Relaxed structures: WRu2Al

One point defect at a time was put into WRu2Al: Ru-on-Al antisite; Ru vacancy. The perfect cell has 32 atoms. Its lattice was held, and the atoms relaxed.

WRu2Al (Fm-3m), relaxed in r2SCAN:
{"group": "Fm-3m", "cell": {"a": 6.089}, "sites": [["Al", "4b", 0, 0, 0.5], ["Ru", "8c", 0.25, 0.25, 0.25], ["W", "4a", 0, 0, 0]]}

A neutral Ru-on-Al antisite in WRu2Al (Fm-3m), 32-atom cell, relaxed in r2SCAN:
{"group": "Fm-3m", "cell": {"a": 12.177}, "sites": [["Al", "4a", 0, 0, 0], ["Al", "24d", 0, 0.25, 0.25], ["Ru", "4b", 0, 0, 0.5], ["Ru", "32f", 0.1232, 0.1232, 0.1232], ["Ru", "32f", 0.1297, 0.1297, 0.3703], ["W", "8c", 0.25, 0.25, 0.25], ["W", "24e", 0, 0, 0.2593]]}

A neutral Ru vacancy in WRu2Al (Fm-3m), 32-atom cell, relaxed in r2SCAN:
{"group": "F-43m", "cell": {"a": 12.177}, "sites": [["Al", "16e", 0.1181, 0.1181, 0.8819], ["Al", "16e", 0.1253, 0.1253, 0.3747], ["Ru", "4b", 0, 0, 0.5], ["Ru", "4c", 0.25, 0.25, 0.25], ["Ru", "4d", 0.25, 0.25, 0.75], ["Ru", "24f", 0, 0, 0.2505], ["Ru", "24g", 0.0015, 0.25, 0.75], ["W", "16e", 0.1233, 0.1233, 0.1233], ["W", "16e", 0.1257, 0.1257, 0.6257]]}
